Monoclinic Bi2In2Se3Te3 from first principles

Bi2In2Se3Te3 was built from Bi2Sb2Se3Te3 (Cm; itself made from Sb2Te3 by substitution) by replacing Sb by In.

Structure relaxed by PBE+D3(BJ) in our DFT code. Also run on that structure: r2SCAN (VASP). Relaxed separately: the machine-learned potential PET-OMat-S+D3(BJ).

Computing times, on virtual CPUs of a shared Intel Xeon (Granite Rapids) server
Method | k-points | One run
PBE+D3(BJ) (our DFT code) | 7×7×3 | 4.1 min on 2 CPUs
r2SCAN (VASP) | 7×7×3 | not given
PET-OMat-S+D3(BJ) | n/a | under 1 s on 1 CPU
One run is the wall time to compute the 10-atom cell from scratch, at fixed geometry with those k-points, plus any analysis of its bands, orbitals and charges, which differs between methods.

A machine-learned potential finds that this structure, once disturbed, distorts and gains at least 83 meV per atom. Spin-orbit coupling is left out of the properties listed below, though the crystal holds Bi and Te.

Monoclinic, Cm (No. 8), with a = 15.253 Å, b = 4.097 Å, c = 9.704 Å, β = 97.0°
Se 2a (0.1769, 0, 0.648), 2a (0.5592, 0, 0.324), 2a (0.3836, 0, 0.016)
In 2a (0.9578, 0, 0.244), 2a (0.2509, 0, 0.170)
Te 2a (0.7994, 0, 0.375), 2a (0.4246, 0, 0.619), 2a (0.6430, 0, 0.012)
Bi 2a (0.0280, 0, 0.786), 2a (0.7767, 0, 0.807)

Band gap (eV): PBE+D3(BJ) gives 0.00, r2SCAN gives 0.16
Formation energy (eV/atom): PBE+D3(BJ) gives −0.237, PET-OMat-S+D3(BJ) gives −0.240
Volume per atom (Å³): PBE+D3(BJ) gives 30.09, PET-OMat-S+D3(BJ) gives 29.75

It has no band gap in PBE+D3(BJ).

At 0 K, PET-OMat-S+D3(BJ) finds it unstable, with imaginary vibration at the zone centre (down to 51i cm⁻¹).